Relaxed structures: IrCoSi2

The outermost plane of Ir on both faces of a (001) film of IrCoSi2 was replaced by Ru, Pd or Pt. The film has 16 atoms in its cell. They relaxed, at the in-plane lattice that an earlier step gave it.

A (001) film of IrCoSi2, about 9 Å thick, relaxed in PBE (VASP):
16
Lattice="4.5993 0 0 0 4.6327 0 0 0 20.8173" pbc="T T F"
Si 1.825 3.066 6.649
Ir 4.134 3.897 6.629
Si 4.161 1.566 7.279
Co 1.868 0.754 7.447
Co 2.708 3.02 8.826
Si 0.495 3.895 8.798
Si 2.717 0.704 9.583
Ir 0.473 1.629 9.686
Ir 4.112 3.946 11.132
Si 1.867 3.02 11.235
Co 1.877 0.703 11.992
Si 4.089 1.579 12.019
Co 2.716 3.07 13.371
Si 0.424 3.883 13.538
Si 2.759 0.749 14.168
Ir 0.45 1.581 14.189

A (001) film of IrCoSi2, about 9 Å thick, with Ru for the outermost Ir, relaxed in PBE (VASP):
16
Lattice="4.5993 0 0 0 4.6327 0 0 0 20.5597" pbc="T T F"
Si 1.783 3.1 6.537
Ru 4.087 3.903 6.453
Si 4.158 1.569 7.161
Co 1.838 0.765 7.352
Si 0.435 3.882 8.608
Co 2.711 2.973 8.665
Si 2.713 0.692 9.444
Ir 0.506 1.648 9.599
Ir 4.078 3.964 10.961
Si 1.871 3.009 11.115
Co 1.873 0.657 11.894
Si 4.149 1.566 11.951
Co 2.746 3.081 13.208
Si 0.426 3.885 13.399
Si 2.802 0.783 14.023
Ru 0.497 1.586 14.107

A (001) film of IrCoSi2, about 9 Å thick, with Pd for the outermost Ir, relaxed in PBE (VASP):
16
Lattice="4.5993 0 0 0 4.6327 0 0 0 20.5597" pbc="T T F"
Pd 4.093 3.923 6.414
Si 1.801 2.99 6.534
Si 4.107 1.585 7.144
Co 1.812 0.692 7.318
Co 2.745 3.056 8.704
Si 0.488 3.911 8.682
Si 2.724 0.724 9.436
Ir 0.468 1.651 9.55
Ir 4.116 3.968 11.01
Si 1.861 3.04 11.123
Co 1.839 0.739 11.856
Si 4.096 1.595 11.878
Co 2.773 3.008 13.242
Si 0.477 3.901 13.416
Si 2.784 0.674 14.025
Pd 0.491 1.606 14.146

A (001) film of IrCoSi2, about 9 Å thick, with Pt for the outermost Ir, relaxed in PBE (VASP):
16
Lattice="4.5993 0 0 0 4.6327 0 0 0 20.5597" pbc="T T F"
Si 1.84 3.005 6.512
Pt 4.139 3.908 6.464
Si 4.14 1.579 7.125
Co 1.854 0.721 7.31
Co 2.725 3.054 8.731
Si 0.521 3.908 8.701
Si 2.72 0.721 9.45
Ir 0.451 1.636 9.537
Ir 4.133 3.952 11.023
Si 1.865 3.037 11.11
Co 1.859 0.737 11.828
Si 4.063 1.592 11.859
Co 2.73 3.037 13.249
Si 0.444 3.895 13.434
Si 2.744 0.689 14.048
Pt 0.445 1.591 14.095
